Relaxed structures: SnSi4C5

Biaxial strain was applied to SnSi4C5 in the (0001) plane. Positive strain is tensile. Indices refer to the conventional cell of the ordered crystal (P3m1). The atoms and the rest of the lattice relaxed, so that the only stress is the imposed one.

SnSi4C5 (P3m1), relaxed in PBEsol (CP2K):
{"group": "P3m1", "cell": {"a": 3.192, "c": 13.117}, "sites": [["C", "1a", 0, 0, 0.5407], ["C", "1a", 0, 0, 0.9691], ["C", "1b", "1/3", "2/3", 0.1584], ["C", "1b", "1/3", "2/3", 0.729], ["C", "1c", "2/3", "1/3", 0.3496], ["Si", "1a", 0, 0, 0.3965], ["Si", "1b", "1/3", "2/3", 0.014], ["Si", "1b", "1/3", "2/3", 0.5877], ["Si", "1c", "2/3", "1/3", 0.2053], ["Sn", "1a", 0, 0, 0.7996]]}

SnSi4C5 (P3m1), -1.2% biaxial strain in the (0001) plane, relaxed in PBE (GPAW):
{"group": "P3m1", "cell": {"a": 3.159, "c": 13.188}, "sites": [["C", "1a", 0, 0, 0.5406], ["C", "1a", 0, 0, 0.9681], ["C", "1b", "1/3", "2/3", 0.1578], ["C", "1b", "1/3", "2/3", 0.729], ["C", "1c", "2/3", "1/3", 0.3493], ["Si", "1a", 0, 0, 0.3969], ["Si", "1b", "1/3", "2/3", 0.0138], ["Si", "1b", "1/3", "2/3", 0.5883], ["Si", "1c", "2/3", "1/3", 0.2054], ["Sn", "1a", 0, 0, 0.8009]]}

SnSi4C5 (P3m1), -1.2% biaxial strain in the (0001) plane, relaxed in PBEsol (CP2K):
{"group": "P3m1", "cell": {"a": 3.154, "c": 13.152}, "sites": [["C", "1a", 0, 0, 0.5403], ["C", "1a", 0, 0, 0.969], ["C", "1b", "1/3", "2/3", 0.1583], ["C", "1b", "1/3", "2/3", 0.7284], ["C", "1c", "2/3", "1/3", 0.3493], ["Si", "1a", 0, 0, 0.3967], ["Si", "1b", "1/3", "2/3", 0.0144], ["Si", "1b", "1/3", "2/3", 0.5878], ["Si", "1c", "2/3", "1/3", 0.2056], ["Sn", "1a", 0, 0, 0.8002]]}

SnSi4C5 (P3m1), -2.4% biaxial strain in the (0001) plane, relaxed in PBE (GPAW):
{"group": "P3m1", "cell": {"a": 3.121, "c": 13.228}, "sites": [["C", "1a", 0, 0, 0.5402], ["C", "1a", 0, 0, 0.968], ["C", "1b", "1/3", "2/3", 0.1576], ["C", "1b", "1/3", "2/3", 0.7283], ["C", "1c", "2/3", "1/3", 0.3489], ["Si", "1a", 0, 0, 0.3971], ["Si", "1b", "1/3", "2/3", 0.0142], ["Si", "1b", "1/3", "2/3", 0.5883], ["Si", "1c", "2/3", "1/3", 0.2057], ["Sn", "1a", 0, 0, 0.8016]]}

SnSi4C5 (P3m1), -2.4% biaxial strain in the (0001) plane, relaxed in PBEsol (CP2K):
{"group": "P3m1", "cell": {"a": 3.116, "c": 13.189}, "sites": [["C", "1a", 0, 0, 0.5399], ["C", "1a", 0, 0, 0.9688], ["C", "1b", "1/3", "2/3", 0.1581], ["C", "1b", "1/3", "2/3", 0.7277], ["C", "1c", "2/3", "1/3", 0.349], ["Si", "1a", 0, 0, 0.3969], ["Si", "1b", "1/3", "2/3", 0.0148], ["Si", "1b", "1/3", "2/3", 0.5878], ["Si", "1c", "2/3", "1/3", 0.206], ["Sn", "1a", 0, 0, 0.8009]]}

SnSi4C5 (P3m1), -3.6% biaxial strain in the (0001) plane, relaxed in PBE (GPAW):
{"group": "P3m1", "cell": {"a": 3.082, "c": 13.269}, "sites": [["C", "1a", 0, 0, 0.5397], ["C", "1a", 0, 0, 0.9678], ["C", "1b", "1/3", "2/3", 0.1574], ["C", "1b", "1/3", "2/3", 0.7275], ["C", "1c", "2/3", "1/3", 0.3486], ["Si", "1a", 0, 0, 0.3973], ["Si", "1b", "1/3", "2/3", 0.0147], ["Si", "1b", "1/3", "2/3", 0.5884], ["Si", "1c", "2/3", "1/3", 0.2061], ["Sn", "1a", 0, 0, 0.8024]]}

SnSi4C5 (P3m1), -3.6% biaxial strain in the (0001) plane, relaxed in r2SCAN (GPAW):
{"group": "P3m1", "cell": {"a": 3.066, "c": 13.183}, "sites": [["C", "1a", 0, 0, 0.54], ["C", "1a", 0, 0, 0.9675], ["C", "1b", "1/3", "2/3", 0.1573], ["C", "1b", "1/3", "2/3", 0.728], ["C", "1c", "2/3", "1/3", 0.3486], ["Si", "1a", 0, 0, 0.3974], ["Si", "1b", "1/3", "2/3", 0.0144], ["Si", "1b", "1/3", "2/3", 0.5887], ["Si", "1c", "2/3", "1/3", 0.206], ["Sn", "1a", 0, 0, 0.8021]]}

SnSi4C5 (P3m1), -3.6% biaxial strain in the (0001) plane, relaxed in PBEsol (CP2K):
{"group": "P3m1", "cell": {"a": 3.077, "c": 13.228}, "sites": [["C", "1a", 0, 0, 0.5395], ["C", "1a", 0, 0, 0.9686], ["C", "1b", "1/3", "2/3", 0.1578], ["C", "1b", "1/3", "2/3", 0.727], ["C", "1c", "2/3", "1/3", 0.3487], ["Si", "1a", 0, 0, 0.3972], ["Si", "1b", "1/3", "2/3", 0.0153], ["Si", "1b", "1/3", "2/3", 0.588], ["Si", "1c", "2/3", "1/3", 0.2063], ["Sn", "1a", 0, 0, 0.8016]]}

SnSi4C5 (P3m1), -3.6% biaxial strain in the (0001) plane, other dimensions held, relaxed in PBE (GPAW):
{"group": "P3m1", "cell": {"a": 3.082, "c": 13.151}, "sites": [["C", "1a", 0, 0, 0.5399], ["C", "1a", 0, 0, 0.9679], ["C", "1b", "1/3", "2/3", 0.1575], ["C", "1b", "1/3", "2/3", 0.7278], ["C", "1c", "2/3", "1/3", 0.3487], ["Si", "1a", 0, 0, 0.3971], ["Si", "1b", "1/3", "2/3", 0.0145], ["Si", "1b", "1/3", "2/3", 0.5882], ["Si", "1c", "2/3", "1/3", 0.2059], ["Sn", "1a", 0, 0, 0.8024]]}

SnSi4C5 (P3m1), -3.6% biaxial strain in the (0001) plane, other dimensions held, relaxed in PBEsol (CP2K):
{"group": "P3m1", "cell": {"a": 3.077, "c": 13.117}, "sites": [["C", "1a", 0, 0, 0.5397], ["C", "1a", 0, 0, 0.9686], ["C", "1b", "1/3", "2/3", 0.1579], ["C", "1b", "1/3", "2/3", 0.7273], ["C", "1c", "2/3", "1/3", 0.3488], ["Si", "1a", 0, 0, 0.397], ["Si", "1b", "1/3", "2/3", 0.0151], ["Si", "1b", "1/3", "2/3", 0.5878], ["Si", "1c", "2/3", "1/3", 0.2061], ["Sn", "1a", 0, 0, 0.8016]]}
